Relaxed structures: CdZn5Se6

In CdZn5Se6, every Zn atom was replaced by Be or Mg. Each began in the structure of CdZn5Se6, and the atoms and the lattice relaxed within its symmetry.

CdZn5Se6 (P3m1), relaxed in PBEsol (VASP):
{"group": "P3m1", "cell": {"a": 4.024, "c": 19.96}, "sites": [["Cd", "1b", "1/3", "2/3", 0.3365], ["Se", "1b", "1/3", "2/3", 0.1187], ["Se", "1b", "1/3", "2/3", 0.4678], ["Se", "1b", "1/3", "2/3", 0.7933], ["Se", "1c", "2/3", "1/3", 0.2805], ["Se", "1c", "2/3", "1/3", 0.6306], ["Se", "1c", "2/3", "1/3", 0.9559], ["Zn", "1b", "1/3", "2/3", 0.6708], ["Zn", "1b", "1/3", "2/3", 0.9961], ["Zn", "1c", "2/3", "1/3", 0.1584], ["Zn", "1c", "2/3", "1/3", 0.508], ["Zn", "1c", "2/3", "1/3", 0.8334]]}

CdMg5Se6 (P3m1), relaxed in PBEsol (VASP):
{"group": "P3m1", "cell": {"a": 4.236, "c": 20.469}, "sites": [["Cd", "1b", "1/3", "2/3", 0.3344], ["Mg", "1b", "1/3", "2/3", 0.6673], ["Mg", "1b", "1/3", "2/3", 0.9975], ["Mg", "1c", "2/3", "1/3", 0.1623], ["Mg", "1c", "2/3", "1/3", 0.5021], ["Mg", "1c", "2/3", "1/3", 0.8324], ["Se", "1b", "1/3", "2/3", 0.1232], ["Se", "1b", "1/3", "2/3", 0.4633], ["Se", "1b", "1/3", "2/3", 0.7931], ["Se", "1c", "2/3", "1/3", 0.2884], ["Se", "1c", "2/3", "1/3", 0.6279], ["Se", "1c", "2/3", "1/3", 0.9581]]}
